Relaxed structures: BaAu2P4

Films of BaAu2P4 with (100) faces were cut to different thicknesses. Each has the bulk's composition, and bare surfaces. The in-plane lattice was held at the bulk's, and all atoms relaxed.

BaAu2P4 (Fddd), relaxed in PBEsol:
{"group": "Fddd", "origin": 2, "cell": {"a": 6.553, "b": 8.731, "c": 21.436}, "sites": [["Au", "16g", 0.125, 0.125, 0.4625], ["Ba", "8b", 0.125, 0.125, 0.625], ["P", "32h", 0.0635, 0.0075, 0.048]]}

The (100) surface of BaAu2P4 (Fddd), 4.9 Å film, relaxed in PBEsol:
21
Lattice="8.7351 0 0 -4.3675 10.7175 0 0 0 17.0824" pbc="T T F"
Ba 0 0 6.855
P 4.01 1.04 7.087
P 0.357 9.677 7.087
Au 0.3 3.262 7.294
Au 4.067 7.456 7.294
P 6.005 1.865 7.445
P -1.637 8.852 7.445
P 5.601 3.925 8.031
P -1.233 6.793 8.031
Au 2.184 1.572 8.541
Ba 2.184 5.359 8.541
Au 2.184 9.146 8.541
P -1.233 3.925 9.051
P 5.601 6.793 9.051
P 7.098 1.865 9.637
P -2.73 8.852 9.637
Au 4.067 3.262 9.789
Au 0.3 7.456 9.789
P 0.357 1.04 9.995
P 4.01 9.677 9.995
Ba 4.368 0 10.227

The (100) surface of BaAu2P4 (Fddd), 6.5 Å film, relaxed in PBEsol:
28
Lattice="8.7351 0 0 -4.3675 10.7175 0 0 0 18.7195" pbc="T T F"
P 3.397 1.003 6.572
P 0.97 9.714 6.572
P 5.523 1.4 6.912
P -1.155 9.317 6.912
Ba 0 0 7.156
Au 0.156 3.385 7.189
Au 4.212 7.332 7.189
Au 2.303 2.104 8.337
P 5.291 3.199 8.25
P -0.924 7.518 8.25
Au 2.065 8.613 8.337
P -1.422 3.646 8.891
P 5.789 7.071 8.891
Ba 2.184 5.359 9.003
Ba 4.368 0 9.716
P 7.973 1.712 9.829
P -3.606 9.005 9.829
Au 4.249 3.254 10.383
Au 0.119 7.463 10.383
P 1.26 2.159 10.469
P 3.108 8.558 10.469
Au 6.396 1.974 11.531
Au -2.028 8.744 11.531
Ba -2.184 5.359 11.563
P 1.029 3.959 11.808
P 3.339 6.759 11.808
P 3.154 4.356 12.148
P 1.213 6.362 12.148

The (100) surface of BaAu2P4 (Fddd), 8.2 Å film, relaxed in PBEsol:
35
Lattice="8.7351 0 0 -4.3675 10.7175 0 0 0 20.3567" pbc="T T F"
P 4.925 2.304 6.478
P -0.557 8.414 6.478
P 2.797 1.943 6.626
P 1.571 8.775 6.626
Ba 0 0 6.954
Au 0.728 3.261 6.962
Au 3.639 7.457 6.962
P 5.467 3.615 8.087
P -1.099 7.103 8.087
P -1.079 3.589 8.485
P 5.446 7.129 8.485
Au 2.217 1.848 8.893
Au 2.15 8.87 8.893
Ba 2.184 5.359 9.173
P 7.823 1.596 9.537
P -3.455 9.122 9.537
Ba 4.368 0 10.178
Au 4.368 3.276 10.178
Au 0 7.441 10.178
P 0.912 1.596 10.819
P 3.455 9.122 10.819
Ba -2.184 5.359 11.184
Au 6.518 1.848 11.464
Au -2.15 8.87 11.464
P 1.079 3.589 11.872
P 3.289 7.129 11.872
P 3.268 3.615 12.27
P 1.099 7.103 12.27
Ba 0 0 13.402
Au -0.728 3.261 13.394
Au 5.096 7.457 13.394
P 5.939 1.943 13.731
P -1.571 8.775 13.731
P 3.81 2.304 13.879
P 0.557 8.414 13.879
